Relaxed structures: WSi2

Biaxial strain was applied to WSi2 in the (001) plane. Positive strain is tensile. The atoms and the rest of the lattice relaxed, so that the only stress is the imposed one.

WSi2 (Pnma), relaxed in HSE06 (our DFT code):
{"group": "Pnma", "cell": {"a": 6.063, "b": 3.336, "c": 8.328}, "sites": [["Si", "4c", 0.0677, 0.75, 0.6223], ["Si", "4c", 0.1334, 0.75, 0.0369], ["W", "4c", 0.2496, 0.25, 0.8259]]}

WSi2 (Pnma), -1.6% biaxial strain in the (001) plane, relaxed in r2SCAN (our DFT code):
{"group": "Pnma", "cell": {"a": 5.973, "b": 3.287, "c": 8.413}, "sites": [["Si", "4c", 0.0686, 0.75, 0.6205], ["Si", "4c", 0.1347, 0.75, 0.0375], ["W", "4c", 0.2486, 0.25, 0.8253]]}

WSi2 (Pnma), -1.6% biaxial strain in the (001) plane, relaxed in PBEsol (our DFT code):
{"group": "Pnma", "cell": {"a": 5.962, "b": 3.276, "c": 8.405}, "sites": [["Si", "4c", 0.0683, 0.75, 0.6215], ["Si", "4c", 0.1347, 0.75, 0.0381], ["W", "4c", 0.2485, 0.25, 0.8252]]}

WSi2 (Pnma), -1.6% biaxial strain in the (001) plane, relaxed in LDA (VASP):
{"group": "Pnma", "cell": {"a": 5.943, "b": 3.266, "c": 8.378}, "sites": [["Si", "4c", 0.0685, 0.75, 0.622], ["Si", "4c", 0.1346, 0.75, 0.0381], ["W", "4c", 0.2487, 0.25, 0.8254]]}

WSi2 (Pnma), -1.6% biaxial strain in the (001) plane, relaxed in HSE06 (our DFT code):
{"group": "Pnma", "cell": {"a": 5.965, "b": 3.282, "c": 8.385}, "sites": [["Si", "4c", 0.0679, 0.75, 0.6219], ["Si", "4c", 0.1345, 0.75, 0.0373], ["W", "4c", 0.2488, 0.25, 0.8253]]}

WSi2 (Pnma), -0.8% biaxial strain in the (001) plane, relaxed in r2SCAN (our DFT code):
{"group": "Pnma", "cell": {"a": 6.021, "b": 3.314, "c": 8.384}, "sites": [["Si", "4c", 0.0686, 0.75, 0.6208], ["Si", "4c", 0.1341, 0.75, 0.0373], ["W", "4c", 0.249, 0.25, 0.8257]]}

WSi2 (Pnma), -0.8% biaxial strain in the (001) plane, relaxed in PBEsol (our DFT code):
{"group": "Pnma", "cell": {"a": 6.011, "b": 3.302, "c": 8.373}, "sites": [["Si", "4c", 0.0682, 0.75, 0.6217], ["Si", "4c", 0.1341, 0.75, 0.0378], ["W", "4c", 0.2489, 0.25, 0.8256]]}

WSi2 (Pnma), -0.8% biaxial strain in the (001) plane, relaxed in LDA (VASP):
{"group": "Pnma", "cell": {"a": 5.991, "b": 3.293, "c": 8.346}, "sites": [["Si", "4c", 0.0684, 0.75, 0.6223], ["Si", "4c", 0.134, 0.75, 0.0379], ["W", "4c", 0.2491, 0.25, 0.8257]]}

WSi2 (Pnma), -0.8% biaxial strain in the (001) plane, relaxed in HSE06 (our DFT code):
{"group": "Pnma", "cell": {"a": 6.014, "b": 3.309, "c": 8.356}, "sites": [["Si", "4c", 0.0679, 0.75, 0.6221], ["Si", "4c", 0.1339, 0.75, 0.0371], ["W", "4c", 0.2493, 0.25, 0.8256]]}

WSi2 (Pnma), +0.8% biaxial strain in the (001) plane, relaxed in r2SCAN (our DFT code):
{"group": "Pnma", "cell": {"a": 6.118, "b": 3.367, "c": 8.328}, "sites": [["Si", "4c", 0.0685, 0.75, 0.6213], ["Si", "4c", 0.1329, 0.75, 0.0369], ["W", "4c", 0.2497, 0.25, 0.8264]]}

WSi2 (Pnma), +0.8% biaxial strain in the (001) plane, relaxed in PBEsol (our DFT code):
{"group": "Pnma", "cell": {"a": 6.108, "b": 3.356, "c": 8.313}, "sites": [["Si", "4c", 0.068, 0.75, 0.6223], ["Si", "4c", 0.1329, 0.75, 0.0373], ["W", "4c", 0.2496, 0.25, 0.8262]]}

WSi2 (Pnma), +0.8% biaxial strain in the (001) plane, relaxed in LDA (VASP):
{"group": "Pnma", "cell": {"a": 6.088, "b": 3.346, "c": 8.284}, "sites": [["Si", "4c", 0.068, 0.75, 0.6228], ["Si", "4c", 0.1328, 0.75, 0.0374], ["W", "4c", 0.2497, 0.25, 0.8264]]}

WSi2 (Pnma), +0.8% biaxial strain in the (001) plane, relaxed in HSE06 (our DFT code):
{"group": "Pnma", "cell": {"a": 6.11, "b": 3.362, "c": 8.3}, "sites": [["Si", "4c", 0.0676, 0.75, 0.6226], ["Si", "4c", 0.1328, 0.75, 0.0366], ["W", "4c", 0.25, 0.25, 0.8262]]}

WSi2 (Pnma), +1.6% biaxial strain in the (001) plane, relaxed in r2SCAN (our DFT code):
{"group": "Pnma", "cell": {"a": 6.167, "b": 3.394, "c": 8.301}, "sites": [["Si", "4c", 0.0684, 0.75, 0.6216], ["Si", "4c", 0.1322, 0.75, 0.0366], ["W", "4c", 0.25, 0.25, 0.8267]]}

WSi2 (Pnma), +1.6% biaxial strain in the (001) plane, relaxed in PBEsol (our DFT code):
{"group": "Pnma", "cell": {"a": 6.156, "b": 3.382, "c": 8.284}, "sites": [["Si", "4c", 0.0678, 0.75, 0.6225], ["Si", "4c", 0.1323, 0.75, 0.0371], ["W", "4c", 0.2499, 0.25, 0.8266]]}

WSi2 (Pnma), +1.6% biaxial strain in the (001) plane, relaxed in LDA (VASP):
{"group": "Pnma", "cell": {"a": 6.136, "b": 3.372, "c": 8.254}, "sites": [["Si", "4c", 0.0678, 0.75, 0.6231], ["Si", "4c", 0.1322, 0.75, 0.0372], ["W", "4c", 0.25, 0.25, 0.8268]]}

WSi2 (Pnma), +1.6% biaxial strain in the (001) plane, relaxed in HSE06 (our DFT code):
{"group": "Pnma", "cell": {"a": 6.159, "b": 3.389, "c": 8.273}, "sites": [["Si", "4c", 0.0674, 0.75, 0.6228], ["Si", "4c", 0.1322, 0.75, 0.0364], ["W", "4c", 0.2498, 0.75, 0.3265]]}

WSi2 (Pnma), +1.6% biaxial strain in the (001) plane, other dimensions held, relaxed in r2SCAN (our DFT code):
{"group": "Pnma", "cell": {"a": 6.167, "b": 3.394, "c": 8.356}, "sites": [["Si", "4c", 0.0686, 0.75, 0.6218], ["Si", "4c", 0.1325, 0.75, 0.0369], ["W", "4c", 0.2499, 0.25, 0.8268]]}

WSi2 (Pnma), +1.6% biaxial strain in the (001) plane, other dimensions held, relaxed in PBEsol (our DFT code):
{"group": "Pnma", "cell": {"a": 6.156, "b": 3.382, "c": 8.343}, "sites": [["Si", "4c", 0.068, 0.75, 0.6227], ["Si", "4c", 0.1326, 0.75, 0.0373], ["W", "4c", 0.2498, 0.25, 0.8266]]}

WSi2 (Pnma), +1.6% biaxial strain in the (001) plane, other dimensions held, relaxed in LDA (VASP):
{"group": "Pnma", "cell": {"a": 6.136, "b": 3.372, "c": 8.315}, "sites": [["Si", "4c", 0.068, 0.75, 0.6233], ["Si", "4c", 0.1325, 0.75, 0.0375], ["W", "4c", 0.2498, 0.25, 0.8269]]}

WSi2 (Pnma), +1.6% biaxial strain in the (001) plane, other dimensions held, relaxed in HSE06 (our DFT code):
{"group": "Pnma", "cell": {"a": 6.159, "b": 3.389, "c": 8.328}, "sites": [["Si", "4c", 0.0676, 0.75, 0.623], ["Si", "4c", 0.1325, 0.75, 0.0366], ["W", "4c", 0.2499, 0.75, 0.3266]]}
